Tetragonal Ta2Si3C5 from first principles

The starting structure is that of SiC (F-43m), with 2/5 of the Si replaced by Ta in one ordered arrangement.

PBEsol: plane-wave DFT (VASP), gave the structure
MACE-MPA-0: machine-learned potential, relaxed for itself

Computing times, on virtual CPUs of a shared server
Method | k-points | One run
PBEsol (VASP) | 10×10×10 | 4.7 min on 1 CPU
r2SCAN (VASP) | 10×10×10 | 1.9 min on 8 CPUs
MACE-MPA-0 | n/a | under 1 s on 1 CPU
One run is the wall time to compute the 10-atom cell from scratch, at fixed geometry with those k-points, plus any analysis of its bands, orbitals and charges, which differs between methods.

The density of states is a broadened average over interpolated bands, and can be 20% or more from the value at the Fermi level itself. The formation energy's elemental references include diamond-cubic C.

The crystal is tetragonal (I-4m2). Its primitive cell in POSCAR format:
Ta2Si3C5
1.0
0 -3.1864 0
-3.1864 0 0
1.5932 -1.5932 -11.6785
C Si Ta
5 3 2
Direct
0.9089 0.0911 0.1822
0.296 0.704 0.4081
0.704 0.296 0.5919
0.0911 0.9089 0.8178
0.5 0.5 0
0.25 0.25 0.5
0.0462 0.4538 0.9077
0.4538 0.0462 0.0923
0.648 0.852 0.704
0.852 0.648 0.296

At 0 K, MACE-MPA-0 finds no imaginary vibration in a supercell of 40 atoms. In PBEsol it is unstable against its elements.

Method | Formation energy (eV/atom) | Bulk modulus (GPa) | Density of states within 0.4 eV of E_F (states/eV per atom)
PBEsol | 0.132 | n/a | 0.40
MACE-MPA-0 | 0.034 | 163 | n/a